Relaxed structures: AgNCO

In AgNCO, every Ag atom was replaced by Li or Na. Each began in the structure of AgNCO, and the atoms and the lattice relaxed within its symmetry.

AgNCO (R-3), relaxed in vdW-DF3-opt1 (Quantum ESPRESSO):
{"group": "R-3", "cell": {"a": 15.306, "c": 5.672}, "sites": [["Ag", "18f", 0.0537, 0.853, 0.0135], ["C", "18f", 0.0514, 0.2136, 0.2648], ["N", "18f", 0.0544, 0.2461, 0.4565], ["O", "18f", 0.0524, 0.444, 0.3221]]}

AgNCO (R-3), relaxed in AM05 (SIESTA):
{"group": "R-3", "cell": {"a": 15.929, "c": 5.706}, "sites": [["Ag", "18f", 0.0572, 0.8568, 0.0037], ["C", "18f", 0.0515, 0.2125, 0.2528], ["N", "18f", 0.0589, 0.2455, 0.4483], ["O", "18f", 0.0542, 0.4536, 0.316]]}

LiNCO (R-3), relaxed in r2SCAN (our DFT code):
{"group": "R-3", "cell": {"a": 14.363, "c": 5.296}, "sites": [["C", "18f", 0.0482, 0.2108, 0.2967], ["Li", "18f", 0.0715, 0.8296, 0.9947], ["N", "18f", 0.0519, 0.234, 0.5093], ["O", "18f", 0.0596, 0.2625, 0.7368]]}

LiNCO (R-3), relaxed in vdW-DF3-opt1 (Quantum ESPRESSO):
{"group": "R-3", "cell": {"a": 14.143, "c": 5.3}, "sites": [["C", "18f", 0.0473, 0.21, 0.2976], ["Li", "18f", 0.0719, 0.8307, 0.9955], ["N", "18f", 0.0503, 0.2331, 0.5124], ["O", "18f", 0.0579, 0.2616, 0.7413]]}

LiNCO (R-3), relaxed in AM05 (SIESTA):
{"group": "R-3", "cell": {"a": 14.724, "c": 5.352}, "sites": [["C", "18f", 0.0495, 0.2101, 0.2927], ["Li", "18f", 0.0704, 0.8293, 0.995], ["N", "18f", 0.0537, 0.2337, 0.5099], ["O", "18f", 0.0614, 0.262, 0.7385]]}

NaNCO (R-3), relaxed in r2SCAN (our DFT code):
{"group": "R-3", "cell": {"a": 16.159, "c": 5.665}, "sites": [["C", "18f", 0.0516, 0.2185, 0.3216], ["N", "18f", 0.0553, 0.2344, 0.5243], ["Na", "18f", 0.0707, 0.8265, 0.001], ["O", "18f", 0.0612, 0.2541, 0.7414]]}

NaNCO (R-3), relaxed in PBEsol (our DFT code):
{"group": "R-3", "cell": {"a": 16.332, "c": 5.647}, "sites": [["C", "18f", 0.0536, 0.2162, 0.3173], ["N", "18f", 0.0574, 0.2342, 0.5207], ["Na", "18f", 0.0683, 0.8268, 0.9989], ["O", "18f", 0.0633, 0.2558, 0.736]]}

NaNCO (R-3), relaxed in vdW-DF3-opt1 (Quantum ESPRESSO):
{"group": "R-3", "cell": {"a": 16.005, "c": 5.693}, "sites": [["C", "18f", 0.051, 0.2166, 0.3207], ["N", "18f", 0.0544, 0.2335, 0.5238], ["Na", "18f", 0.0708, 0.8279, 0.0003], ["O", "18f", 0.0604, 0.2546, 0.74]]}

NaNCO (R-3), relaxed in r2SCAN+D3(BJ)-ATM (our DFT code):
{"group": "R-3", "cell": {"a": 15.983, "c": 5.668}, "sites": [["C", "18f", 0.0507, 0.2183, 0.3217], ["N", "18f", 0.0542, 0.2339, 0.5244], ["Na", "18f", 0.0715, 0.8272, 0.0013], ["O", "18f", 0.0602, 0.2535, 0.7414]]}

NaNCO (R-3), relaxed in AM05 (SIESTA):
{"group": "R-3", "cell": {"a": 16.727, "c": 5.666}, "sites": [["C", "18f", 0.054, 0.2159, 0.3149], ["N", "18f", 0.0583, 0.2351, 0.522], ["Na", "18f", 0.0677, 0.8257, 0.9992], ["O", "18f", 0.0645, 0.2576, 0.7399]]}

NaNCO (R-3), held on the lattice of AgNCO, relaxed in r2SCAN (our DFT code) (doubtful: two programs disagree under PBEsol):
{"group": "R-3", "cell": {"a": 15.552, "c": 5.677}, "sites": [["C", "18f", 0.0479, 0.2168, 0.322], ["N", "18f", 0.0515, 0.2323, 0.5245], ["Na", "18f", 0.0737, 0.8292, 0.0028], ["O", "18f", 0.0577, 0.252, 0.7411]]}

NaNCO (R-3), held on the lattice of AgNCO, relaxed in PBEsol (our DFT code) (doubtful: two programs disagree under PBEsol):
{"group": "R-3", "cell": {"a": 15.64, "c": 5.678}, "sites": [["C", "18f", 0.0496, 0.2143, 0.3191], ["N", "18f", 0.0532, 0.2316, 0.5219], ["Na", "18f", 0.0712, 0.8293, 0.0011], ["O", "18f", 0.0593, 0.2532, 0.7364]]}

NaNCO (R-3), held on the lattice of AgNCO, relaxed in vdW-DF3-opt1 (Quantum ESPRESSO):
{"group": "R-3", "cell": {"a": 15.305, "c": 5.669}, "sites": [["C", "18f", 0.0449, 0.213, 0.3214], ["N", "18f", 0.0482, 0.231, 0.5247], ["Na", "18f", 0.0761, 0.833, 0.0024], ["O", "18f", 0.0545, 0.2534, 0.7409]]}

NaNCO (R-3), held on the lattice of AgNCO, relaxed in AM05 (SIESTA):
{"group": "R-3", "cell": {"a": 15.93, "c": 5.705}, "sites": [["C", "18f", 0.0503, 0.2133, 0.3169], ["N", "18f", 0.0543, 0.2319, 0.5231], ["Na", "18f", 0.0702, 0.8282, 0.0014], ["O", "18f", 0.0609, 0.2547, 0.7398]]}
